Relaxed structures: NdH2O2Cl

Films of NdH2O2Cl with (010) faces were cut to different thicknesses. Each has the bulk's composition, and bare surfaces. The in-plane lattice was held at the bulk's, and all atoms relaxed.

NdH2O2Cl (P21/m), spin-polarized, relaxed in PBEsol:
{"group": "P2_1/m", "cell": {"a": 6.118, "b": 3.828, "c": 6.705, "beta": 112.1}, "sites": [["Cl", "2e", 0.2542, 0.25, 0.0516], ["H", "2e", 0.1931, 0.75, 0.8115], ["H", "2e", 0.3802, 0.25, 0.7224], ["Nd", "2e", 0.1912, 0.75, 0.3667], ["O", "2e", 0.0712, 0.75, 0.6658], ["O", "2e", 0.3987, 0.25, 0.5834]]}

The (010) surface of NdH2O2Cl (P21/m), 3.8 Å film, spin-polarized, relaxed in PBEsol:
12
Lattice="6.7053 -0.0011 0 -2.3014 5.6688 0 0 0 14.914" pbc="T T F"
H 3.789 0.64 5.252
Cl -1.811 4.747 5.931
H 0.449 3.317 6.085
O 3.65 0.43 6.19
O 1.307 3.007 6.437
Nd 1.831 1.034 7.441
Nd 2.573 4.634 7.473
O 3.097 2.66 8.477
O 0.754 5.238 8.724
H 3.955 2.351 8.829
Cl 6.215 0.921 8.983
H 0.615 5.027 9.662

The (010) surface of NdH2O2Cl (P21/m), 5.7 Å film, spin-polarized, relaxed in PBEsol:
18
Lattice="6.7053 -0.0011 0 -2.3014 5.6688 0 0 0 16.8281" pbc="T T F"
Cl 4.786 4.717 5.947
H 4.917 0.408 5.961
H 0.569 3.666 6.288
O 4.089 0.425 6.478
Nd 2.022 1.157 6.634
O 1.42 3.312 6.616
Cl -0.291 1.377 8.414
H 4.066 2.132 8.414
O 3.107 2.35 8.414
H -0.62 4.573 8.414
Nd 2.337 4.627 8.414
O 0.024 5.307 8.414
Nd 2.022 1.157 10.194
O 1.42 3.312 10.212
O 4.089 0.425 10.35
H 0.569 3.666 10.54
H 4.917 0.408 10.867
Cl 4.786 4.717 10.881
